Computed properties of V3NbS4Se4 (P-6m2)

V3NbS4Se4 was built from Mo3ReS4Se4 (P-6m2; itself made from MoS2 by substitution) by replacing Mo by V, then replacing Re by Nb.

Method
GPAW relaxed the cell in PBE+D3(BJ), with GPAW's PBE PAW data sets, plane waves to 550 eV, Gaussian smearing of 0.1 eV, D3(BJ) dispersion.

Computing times, on virtual CPUs of a shared server
Method | k-points | One run
PBE+D3(BJ) (GPAW) | 12×12×2 | 8.3 min on 8 CPUs
One run is the wall time to compute the 12-atom cell from scratch, at fixed geometry with those k-points, plus any analysis of its bands, orbitals and charges, which differs between methods.

The density of states is a broadened average over interpolated bands, and can be 20% or more from the value at the Fermi level itself. The formation energy's elemental references include the S8 molecule. The spins were started parallel, and another order may lie lower.

Properties
Formation energy (eV/atom): PBE+D3(BJ) gives −0.891
Spin moment per atom (μB): PBE+D3(BJ) gives 0.22
Volume per atom (Å³): PBE+D3(BJ) gives 18.46
Density of states within 0.4 eV of E_F (states/eV per atom): PBE+D3(BJ) gives 0.50

It has no band gap in PBE+D3(BJ), and the states at the Fermi level are mainly V d and Nb d.

Structure
The crystal is hexagonal (P-6m2). Its primitive cell in extended XYZ format, in Å:
12
Lattice="-1.6297 2.8227 0 -1.6297 -2.8227 0 0 0 24.0726" pbc="T T T"
S -1.63 0.941 4.497
S -1.63 -0.941 13.615
S -1.63 0.941 19.576
S -1.63 -0.941 10.458
Se -1.63 -0.941 1.606
Se -1.63 0.941 7.554
Se -1.63 -0.941 22.467
Se -1.63 0.941 16.519
V -1.63 0.941 0
V -1.63 -0.941 5.905
V -1.63 -0.941 18.168
Nb -1.63 0.941 12.036